La5Lu3O12 (Pm)

La5Lu3O12 was built from Y2O3 (Pnma) by replacing Y by La, then replacing 37.5% of the La by Lu in an ordered pattern.

How was it computed?
Structure relaxed by r2SCAN in our DFT code. Also run on that structure: the hybrid HSE06 (VASP). Relaxed separately: PBEsol (our DFT code).

Computing times, on virtual CPUs of a shared AMD EPYC server
Method | k-points | One run
r2SCAN (our DFT code) | 3×6×2 | 1.9 min on 1 CPU
PBEsol (our DFT code) | 3×6×2 | 83 s on 1 CPU
HSE06 (VASP) | 2×3×1 | not given
One run is the wall time to compute the 20-atom cell from scratch, at fixed geometry with those k-points, plus any analysis of its bands, orbitals and charges, which differs between methods.

A machine-learned potential finds that this structure, once disturbed, distorts and gains at least 8 meV per atom.

Where are the atoms?
The crystal is monoclinic (Pm). Its primitive cell in extended XYZ format, in Å:
20
Lattice="6.1496 0 0.0797 0 3.4589 0 0.1758 0 13.6275" pbc="T T T"
O 3.453 0.865 11.995
O 2.93 2.594 1.615
O 5.734 2.594 5.007
O 0.619 0.865 8.519
O 3.788 0.865 3.77
O 2.463 2.594 9.895
O 5.715 2.594 10.717
O 0.648 0.865 2.968
O 5.219 0.865 0.972
O 1.133 2.594 12.715
O 4.034 2.594 7.724
O 2.116 0.865 6.148
La 4.507 0.865 9.596
La 1.82 2.594 4.17
La 4.632 0.865 6.033
La 4.776 2.594 12.964
La 1.577 0.865 0.758
Lu 4.883 2.594 2.752
Lu 1.445 0.865 10.946
Lu 1.761 2.594 7.807

What does the calculation predict?
Property | r2SCAN | HSE06 | PBEsol
Band gap (eV) | 2.75 | 3.73 | 2.20
Formation energy (eV/atom) | −3.597 | n/a | −3.377
Volume per atom (Å³) | 14.49 | n/a | 14.16
Harmonic-mean electron mass (m_e) | 0.818 | n/a | 0.782
Harmonic-mean hole mass (m_e) | 2.46 | n/a | 2.57

In r2SCAN the gap is indirect; the valence edge is mainly O p.

What is known of its stability?
At 0 K, r2SCAN finds a vibration that is very soft or unstable.